Relaxed structures: IrN2

Films of IrN2 with (001) faces were cut to different thicknesses. Each has the bulk's composition, and bare surfaces. The in-plane lattice was held at the bulk's, and all atoms relaxed.

The (001) surface of IrN2 (P21/c), 4.6 Å film, relaxed in r2SCAN (VASP):
12
Lattice="4.8542 0 0 0 4.9143 0 0 0 16.1598" pbc="T T F"
N 1.354 0.458 6.675
N 3.781 1.999 6.675
N 2.877 2.915 6.675
N 0.45 4.456 6.675
Ir 3.329 0 6.768
Ir 0.902 2.457 6.768
Ir 3.329 0 9.392
Ir 0.902 2.457 9.392
N 1.354 0.458 9.485
N 3.781 1.999 9.485
N 2.877 2.915 9.485
N 0.45 4.456 9.485

The (001) surface of IrN2 (P21/c), 4.6 Å film, relaxed in PBEsol (VASP):
12
Lattice="4.8309 0 0 0 4.8829 0 0 0 16.1598" pbc="T T F"
N 1.355 0.463 6.674
N 3.77 1.979 6.674
N 2.857 2.904 6.674
N 0.441 4.42 6.674
Ir 3.313 0 6.774
Ir 0.898 2.441 6.774
Ir 3.313 0 9.385
Ir 0.898 2.441 9.386
N 1.355 0.463 9.486
N 3.77 1.979 9.486
N 2.857 2.904 9.486
N 0.441 4.42 9.486

The (001) surface of IrN2 (P21/c), 6.9 Å film, relaxed in r2SCAN (VASP):
18
Lattice="4.8542 0 0 0 4.9143 0 0 0 18.4738" pbc="T T F"
N 2.183 0.45 6.474
N 4.611 1.996 6.474
N 3.713 2.907 6.474
N 1.285 4.453 6.474
Ir 1.734 2.451 6.559
Ir 4.162 4.908 6.559
N 2.174 0.44 9.237
N 4.601 2.005 9.237
Ir 1.734 2.451 9.237
N 3.722 2.897 9.237
N 1.295 4.462 9.237
Ir 4.162 4.908 9.237
Ir 1.734 2.451 11.915
Ir 4.162 4.908 11.915
N 2.183 0.45 12
N 4.611 1.996 12
N 3.713 2.907 12
N 1.285 4.453 12

The (001) surface of IrN2 (P21/c), 6.9 Å film, relaxed in PBEsol (VASP):
18
Lattice="4.8309 0 0 0 4.8829 0 0 0 18.4738" pbc="T T F"
N 2.179 0.453 6.494
N 4.594 1.977 6.494
N 3.689 2.894 6.494
N 1.273 4.418 6.494
Ir 1.726 2.436 6.575
Ir 4.141 4.877 6.575
N 2.168 0.443 9.237
N 4.584 1.987 9.237
Ir 1.726 2.436 9.237
N 3.699 2.884 9.237
N 1.284 4.428 9.237
Ir 4.142 4.877 9.237
Ir 1.726 2.436 11.899
Ir 4.142 4.877 11.899
N 2.179 0.453 11.98
N 4.594 1.977 11.98
N 3.689 2.894 11.98
N 1.273 4.418 11.98

The (001) surface of IrN2 (P21/c), 9.3 Å film, relaxed in r2SCAN (VASP):
24
Lattice="4.8542 0 0 0 4.9143 0 0 0 20.7878" pbc="T T F"
N 3.017 0.452 6.227
N 0.584 1.996 6.232
N 4.544 2.913 6.232
N 2.111 4.458 6.227
Ir 2.564 2.455 6.344
Ir 0.137 4.912 6.29
N 3.008 0.447 9.046
N 0.58 2.006 9.046
Ir 2.566 2.456 9.019
N 4.552 2.905 9.046
N 2.124 4.465 9.046
Ir 0.139 4.913 9.05
Ir 0.141 0.001 11.738
N 3.01 0.45 11.742
N 0.581 2.009 11.741
N 4.554 2.908 11.742
N 2.125 4.468 11.741
Ir 2.568 2.459 11.768
Ir 2.569 2.46 14.444
Ir 0.142 0.002 14.498
N 3.023 0.457 14.561
N 0.589 2.001 14.556
N 4.549 2.918 14.556
N 2.116 4.463 14.561

The (001) surface of IrN2 (P21/c), 9.3 Å film, relaxed in PBEsol (VASP):
24
Lattice="4.8309 0 0 0 4.8829 0 0 0 20.7878" pbc="T T F"
Ir 0.14 0.001 6.326
N 3.013 0.458 6.266
N 0.591 1.98 6.267
N 4.52 2.906 6.267
N 2.098 4.427 6.266
Ir 2.555 2.443 6.377
Ir 2.553 2.441 9.03
Ir 0.138 0 9.062
N 2.999 0.45 9.059
N 0.582 1.989 9.059
N 4.525 2.893 9.059
N 2.107 4.432 9.059
Ir 0.14 0 11.725
N 3.002 0.451 11.729
N 0.584 1.99 11.729
N 4.527 2.894 11.729
N 2.109 4.433 11.729
Ir 2.556 2.442 11.758
Ir 2.554 2.44 14.41
N 3.011 0.456 14.522
N 0.589 1.977 14.52
N 4.518 2.903 14.52
N 2.096 4.425 14.522
Ir 0.138 4.881 14.462
